Monoclinic Sr2Pb2BiAs2Cl3 from first principles

Sr2Pb2BiAs2Cl3 was built from Sr2Sn2As3Cl3 (Cm; itself made from Bi2Se3 by substitution) by replacing Sn by Pb, then replacing 33.3% of the As by Bi in an ordered pattern.

We optimised the atoms and lattice with plane-wave PBE in VASP, keeping the symmetry. We then ran the hybrid HSE06 (VASP) on the result. For comparison we relaxed it with the machine-learned potential PET-MAD-S 1.6.

Computing times, on virtual CPUs of a shared server
Method | k-points | One run
PBE (VASP) | 6×3×6 | 3.8 min on 2 CPUs
HSE06 (VASP) | 3×2×3 | 14 min on 4 CPUs
PET-MAD-S 1.6 | n/a | under 1 s on 1 CPU
One run is the wall time to compute the 10-atom cell from scratch, at fixed geometry with those k-points, plus any analysis of its bands, orbitals and charges, which differs between methods.

An atom moved by 0.9 Å as the cell relaxed, so its bonds may not be those that it was built with. The HSE06 k-mesh misses a band edge, which was reached by a step of 0.35 eV along the PBE bands. Spin-orbit coupling is left out of the properties listed below, though the crystal holds Bi and Pb. A review of the runs doubts the band gap from HSE06 (VASP), as the step to a band edge, which was taken from another method's bands, may not hold here.

The crystal is monoclinic (Cm). Its primitive cell in POSCAR format:
Sr2Pb2BiAs2Cl3
1.0
4.5194 0 0
0 8.7744 0.1479
-2.2597 -2.9064 7.7691
Cl Bi As Sr Pb
3 1 2 2 2
Direct
0.9663 0.0708 0.9326
0.2923 0.9544 0.5846
0.6264 0.9648 0.2528
0.2531 0.4612 0.5062
0.4692 0.4642 0.9383
0.9133 0.5571 0.8265
0.812 0.172 0.624
0.4421 0.8493 0.8842
0.615 0.3418 0.2299
0.1104 0.6645 0.2208

At 0 K, PET-MAD-S 1.6 finds a vibration that is very soft or unstable.

Band gap (eV): PBE gives 0.13, HSE06 gives 0.44
Formation energy (eV/atom): PBE gives −1.075, PET-MAD-S 1.6 gives −1.249
Volume per atom (Å³): PBE gives 31.00, PET-MAD-S 1.6 gives 30.50

Local-orbital LDA in the program SIESTA disagrees on the volume per atom, giving 28.18 Å³. mBJ in the program VASP has no result, as it failed a test of convergence.